Crystal record: Cu4LiAl (C2/m)

Cu4LiAl was built from Cu4ZnAl (C2/m) by replacing Zn by Li.

PBEsol: plane-wave DFT (our DFT code), gave the structure
HSE06: hybrid DFT (our DFT code), relaxed for itself
PET-OMAD-S: machine-learned potential, relaxed for itself

Computing times, on virtual CPUs of a shared AMD EPYC server
Method | k-points | One run
PBEsol (our DFT code) | 13×13×8 | 86 s on 1 CPU
MVS (VASP) | 13×13×8 | not given
r2SCAN (our DFT code) | 13×13×8 | 82 s on 1 CPU
HSE06 (our DFT code) | 11×11×7 | 64 s on 8 CPUs
PET-OMAD-S | n/a | under 1 s on 1 CPU
One run is the wall time to compute the 6-atom cell from scratch, at fixed geometry with those k-points, plus any analysis of its bands, orbitals and charges, which differs between methods.

HSE06 tends to make a metal's bands too wide and its moments too large, so a GGA is often nearer to measurement. The density of states is a broadened average over interpolated bands, and can be 20% or more from the value at the Fermi level itself.

The crystal is monoclinic (C2/m). Its primitive cell in fractional coordinates:
a, b, c = 4.44, 4.44, 5.217 Å; α, β, γ = 107.13°, 107.13°, 47.21°
Al 0 0 0.5
Cu 0.3307 0.3307 0.6683
Cu 0.6693 0.6693 0.3317
Cu 0.3338 0.3338 0.1641
Cu 0.6662 0.6662 0.8359
Li 0 0 0

Property | PBEsol | HSE06 | PET-OMAD-S
Formation energy (eV/atom) | −0.121 | −0.128 | −0.125
Volume per atom (Å³) | 11.91 | 12.53 | 11.90
Bulk modulus (GPa) | 118 | n/a | 113
Density of states at E_F (states/eV per atom) | 0.30 | 0.24 | n/a
Shear modulus (GPa) | 46 | n/a | 45
Debye temperature from elasticity (K) | 382 | n/a | 379
Highest phonon at Γ (cm⁻¹) | 509 | n/a | 503

It has no band gap in PBEsol. It has none in HSE06 either. Local-orbital vdW-DF in the program SIESTA has no result, as its relaxation didn't settle in 14 steps.

At 0 K, PBEsol finds no imaginary vibration at the zone centre.